Pb2CuTlO5 (P4/mmm)

Pb2CuTlO5 was derived from Ba2CuTlO5 (P4/mmm) by replacing Ba by Pb.

GPAW relaxed the cell in PBE, with GPAW's PBE PAW data sets, plane waves to 800 eV, Gaussian smearing of 0.1 eV. A copy was also relaxed with the machine-learned potential MACE-MPA-0.

Computing times, on virtual CPUs of a shared server
Method | k-points | One run
PBE (GPAW) | 10×10×4 | 2.2 min on 8 CPUs
MACE-MPA-0 | n/a | under 1 s on 1 CPU
One run is the wall time to compute the 9-atom cell from scratch, at fixed geometry with those k-points, plus any analysis of its bands, orbitals and charges, which differs between methods.

A machine-learned potential finds that this structure, once disturbed, distorts and gains at least 59 meV per atom. The density of states is a broadened average over interpolated bands, and can be 20% or more from the value at the Fermi level itself.

Method | Formation energy (eV/atom) | Volume per atom (Å³) | Density of states at E_F (states/eV per atom)
PBE | −0.671 | 14.40 | 0.43
MACE-MPA-0 | −0.873 | 14.50 | n/a

It has no band gap in PBE, and the states at the Fermi level are mainly O p and Cu d.

At 0 K, MACE-MPA-0 finds it unstable, with imaginary vibration at the zone centre (down to 133i cm⁻¹).

Tetragonal, P4/mmm (No. 123), with a = 3.798 Å, c = 8.984 Å
O 2e (0, 1/2, 1/2), 2g (0, 0, 0.230), 1c (1/2, 1/2, 0)
Cu 1b (0, 0, 1/2)
Pb 2h (1/2, 1/2, 0.288)
Tl 1a (0, 0, 0)